Trigonal C5Si7 from first principles

C5Si7 was derived from Ge5Si7 (P3m1; itself made from Si by substitution) by replacing Ge by C.

Method
Structure relaxed by PBEsol in the program GPAW. Relaxed separately: the machine-learned potential MACE-MPA-0.

Computing times, on virtual CPUs of a shared server
Method | k-points | One run
PBEsol (GPAW) | 11×11×2 | 1.7 min on 2 CPUs
TPSS (VASP) | 11×11×2 | not given
MACE-MPA-0 | n/a | 1.4 s on 1 CPU
One run is the wall time to compute the 12-atom cell from scratch, at fixed geometry with those k-points, plus any analysis of its bands, orbitals and charges, which differs between methods.

The density of states is a broadened average over interpolated bands, and can be 20% or more from the value at the Fermi level itself. The formation energy's elemental references include diamond-cubic C.

Structure
The crystal is trigonal, P3m1 (No. 156), with a = 3.124 Å, c = 16.624 Å. Its sites are Si 1b (1/3, 2/3, 0.2110), 1c (2/3, 1/3, 0.1301), 1c (2/3, 1/3, 0.3619), 1b (1/3, 2/3, 0.5142), 1b (1/3, 2/3, 0.6574), 1b (1/3, 2/3, 0.8361), 1b (1/3, 2/3, 0.9788); C 1c (2/3, 1/3, 0.0167), 1b (1/3, 2/3, 0.3246), 1c (2/3, 1/3, 0.4757), 1c (2/3, 1/3, 0.6979), 1c (2/3, 1/3, 0.7956).

Stability
At 0 K, MACE-MPA-0 finds it unstable, with imaginary vibration in a supercell of 48 atoms (down to 181i cm⁻¹). In PBEsol it is unstable against its elements.

Properties
Property | PBEsol | MACE-MPA-0
Formation energy (eV/atom) | 0.120 | 0.091
Volume per atom (Å³) | 11.71 | 11.83
Bulk modulus (GPa) | n/a | 138
Density of states within 0.4 eV of E_F (states/eV per atom) | 0.19 | n/a

It has no band gap in PBEsol. The tight-binding model GFN1-xTB disagrees on the volume per atom, giving 12.88 Å³.